TaV5Pd4 (Cmmm)

TaV5Pd4 was modelled from Ta3Pd2 (I4/mmm) by replacing 83.3% of the Ta by V in an ordered pattern.

r2SCAN: meta-GGA DFT, gave the structure
PBEsol: plane-wave DFT, relaxed for itself
PET-MAD-S 1.6: machine-learned potential, relaxed for itself

Computing times, on virtual CPUs of a shared AMD EPYC server
Method | k-points | One run
r2SCAN | 7×7×7 | 79 s on 1 CPU
PBEsol | 7×7×7 | 49 s on 1 CPU
r2SCAN+SOC | 7×7×7 | 2.1 min on 2 CPUs
PET-MAD-S 1.6 | n/a | under 1 s on 1 CPU
One run is the wall time to compute the 10-atom cell from scratch, at fixed geometry with those k-points, plus any analysis of its bands, orbitals and charges, which differs between methods.

The density of states is a broadened average over interpolated bands, and can be 20% or more from the value at the Fermi level itself.

data_TaV5Pd4
_symmetry_space_group_name_H-M 'Cmmm'
_symmetry_Int_Tables_number 65
_cell_length_a 4.332
_cell_length_b 15.369
_cell_length_c 4.333
_cell_angle_alpha 90
_cell_angle_beta 90
_cell_angle_gamma 90
loop_
_atom_site_label
_atom_site_fract_x
_atom_site_fract_y
_atom_site_fract_z
Pd1 0 0.1917 0
Pd2 0 0.3105 0.5
Ta1 0 0 0
V1 0 0.5 0.5
V2 0 0.4016 0
V3 0 0.0986 0.5

At 0 K, r2SCAN finds no imaginary vibration at the zone centre. Its r2SCAN energy of mixing from Ta3Pd2 and V3Pd2 in the I4/mmm structure is +52 meV/atom.

Property | r2SCAN | PBEsol | PET-MAD-S 1.6
Formation energy (eV/atom) | −0.188 | −0.185 | −0.184
Volume per atom (Å³) | 14.42 | 14.13 | 14.46
Bulk modulus (GPa) | n/a | 203 | 168
Density of states within 0.4 eV of E_F (states/eV per atom) | 0.91 | 0.94 | n/a
Shear modulus (GPa) | n/a | 60 | 56
Debye temperature from elasticity (K) | n/a | 338 | 328

It has no band gap in r2SCAN, and the states at the Fermi level are mainly V d.